Zr6CN5 (C2/m)

The starting structure is that of ZrN (Fm-3m), with 1/6 of the N replaced by C in one ordered arrangement.

We optimised the atoms and lattice with plane-wave LDA in VASP, keeping the symmetry. For comparison we relaxed it with the machine-learned potential MACE-MPA-0.

Computing times, on virtual CPUs of a shared server
Method | k-points | One run
LDA (VASP) | 11×11×4 | 3.6 min on 6 CPUs
MACE-MPA-0 | n/a | under 1 s on 1 CPU
One run is the wall time to compute the 12-atom cell from scratch, at fixed geometry with those k-points, plus any analysis of its bands, orbitals and charges, which differs between methods.

The density of states is a broadened average over interpolated bands, and can be 20% or more from the value at the Fermi level itself. The formation energy's elemental references include diamond-cubic C.

The crystal is monoclinic (C2/m). Its primitive cell in extended XYZ format, in Å:
12
Lattice="5.3401 -1.6107 0.002 5.3401 1.6107 0.002 -3.8806 0 8.22" pbc="T T T"
C 5.34 0 0.002
N 6.3 0 5.469
N 3.4 0 4.112
N 0.5 0 2.755
N 8.269 0 1.392
N -1.469 0 6.832
Zr -0.495 0 4.794
Zr 7.295 0 3.43
Zr 4.392 0 2.053
Zr 1.452 0 0.678
Zr 5.348 0 7.546
Zr 2.408 0 6.171

Method | Formation energy (eV/atom) | Volume per atom (Å³) | Bulk modulus (GPa) | Density of states within 0.4 eV of E_F (states/eV per atom)
LDA | −2.000 | 11.79 | n/a | 0.30
MACE-MPA-0 | −1.635 | 12.35 | 249 | n/a

It has no band gap in LDA, and the states at the Fermi level are mainly Zr d.

At 0 K, MACE-MPA-0 finds no imaginary vibration in a supercell of 48 atoms.